Computed properties of Mn2InGa2 (Cmmm)

Mn2InGa2 was built from Fe2AlB2 (Cmmm) by replacing Al by In, then replacing Fe by Mn, then replacing B by Ga.

Method
PBEsol: plane-wave DFT, gave the structure
HSE06: hybrid DFT, relaxed for itself
PET-OMat-S: machine-learned potential, relaxed for itself

Computing times, on virtual CPUs of a shared AMD EPYC server
Method | k-points | One run
PBEsol | 12×12×12 | 2.1 min on 1 CPU
r2SCAN | 12×12×12 | 66 s on 2 CPUs
HISS | 10×10×10 | 3.3 min on 16 CPUs
HSE06 | 10×10×10 | 3.8 min on 16 CPUs
PET-OMat-S | n/a | under 1 s on 1 CPU
PBEsol+DMFT (w2dynamics) | 12×10×10 | not given
One run is the wall time to compute the 5-atom cell from scratch, at fixed geometry with those k-points, plus any analysis of its bands, orbitals and charges, which differs between methods. DMFT's k-points and times are for primitive cells, which can have fewer atoms, and one run covers its bands and all the iterations of its loop.

The cell's proportions changed by 40% as it relaxed. The formation energy's elemental references include antiferromagnetic fcc Mn. HSE06 tends to make a metal's bands too wide and its moments too large, so a GGA is often nearer to measurement. Bulk Mn2InGa2 was computed with parallel spins. At its relaxed geometry under PBEsol, the lower of two antiparallel starts ends about 55 meV per magnetic atom lower, so the moment, gap and stability given are not the ground state's.

Structure
data_Mn2InGa2
_symmetry_space_group_name_H-M 'Cmmm'
_symmetry_Int_Tables_number 65
_cell_length_a 3.843
_cell_length_b 14.362
_cell_length_c 2.759
_cell_angle_alpha 90
_cell_angle_beta 90
_cell_angle_gamma 90
loop_
_atom_site_label
_atom_site_fract_x
_atom_site_fract_y
_atom_site_fract_z
Ga1 0 0.3066 0.5
In1 0 0.5 0.5
Mn1 0 0.1197 0

Stability
At 0 K, PBEsol finds no imaginary vibration at the zone centre, though PET-OMat-S finds a vibration that is very soft or unstable. In PBEsol it is unstable against its elements.

Properties
Property | Method and value
Formation energy (eV/atom) | PBEsol gives 0.135, PET-OMat-S gives 0.093
Spin moment per atom (μB) | PBEsol gives 1.11, HSE06 gives 1.64
Volume per atom (Å³) | PBEsol gives 15.23, PET-OMat-S gives 16.44
Bulk modulus (GPa) | PBEsol gives 84, PET-OMat-S gives 60

It has no band gap in PBEsol, and the states at the Fermi level are mainly Mn d. It has none in HISS or HSE06 either. Dynamical mean-field theory (PBEsol+DMFT in w2dynamics; U = 6 eV and J = 0.76 eV on Mn d) describes the paramagnet at 600 K. Such results depend on U and J. The paramagnet is a bad metal, in which d electrons of Mn scatter too strongly to form quasiparticles, so it has no mass enhancement. It has unscreened d moments of up to 2.9 μB.